Crystal record: BaMgTi2O6 (Pmm2)

This crystal was modelled from BaCaTi2O6 (Pm; itself made from BaTiO3 by substitution) by replacing Ca by Mg.

Method
PBE: plane-wave DFT (VASP), gave the structure
HSEsol: hybrid DFT (VASP), at the PBE geometry
MACE-MPA-0+D3(BJ): machine-learned potential, relaxed for itself

Computing times, on virtual CPUs of a shared server
Method | k-points | One run
PBE (VASP) | 7×4×6 | 3.8 min on 1 CPU
revTPSS (VASP) | 7×4×6 | 5.5 min on 2 CPUs
HSEsol (VASP) | 4×2×3 | 7.1 min on 4 CPUs
MACE-MPA-0+D3(BJ) | n/a | under 1 s on 1 CPU
One run is the wall time to compute the 10-atom cell from scratch, at fixed geometry with those k-points, plus any analysis of its bands, orbitals and charges, which differs between methods.

An atom moved by 0.8 Å as the cell relaxed, so its bonds may not be those that it was built with.

Properties
Method | Band gap (eV) | Formation energy (eV/atom) | Volume per atom (Å³) | Mean static permittivity
PBE | 2.56 | −2.941 | 14.25 | 16.1
HSEsol | 4.21 | n/a | n/a | n/a
MACE-MPA-0+D3(BJ) | n/a | −3.110 | 13.18 | n/a

In PBE the gap is indirect; the valence edge is mainly O p; the conduction edge is mainly Ti d. The force field rigid-ion Morse has no result, as it relaxes the crystal to another structure.

Stability
At 0 K, PBE finds no imaginary vibration at the zone centre, though MACE-MPA-0+D3(BJ) finds a vibration that is very soft or unstable.

Structure
The crystal is orthorhombic (Pmm2). Its primitive cell in JSON:
{"lattice_angstrom": [[0.0, 3.864, 0.0], [-0.0181, 0.0, 7.6838], [4.7998, 0.0, 0.0113]], "species": ["O", "O", "O", "O", "O", "O", "Mg", "Ti", "Ti", "Ba"], "fractional": [[0.5, 0.7487, 0.903], [0.5, 0.502, 0.4571], [0.0, 0.7611, 0.4402], [0.5, 0.2553, 0.903], [0.5, 0.002, 0.4078], [0.0, 0.243, 0.4402], [0.0, 0.002, 0.2882], [0.5, 0.7502, 0.5417], [0.5, 0.2538, 0.5417], [0.0, 0.502, 0.0371]]}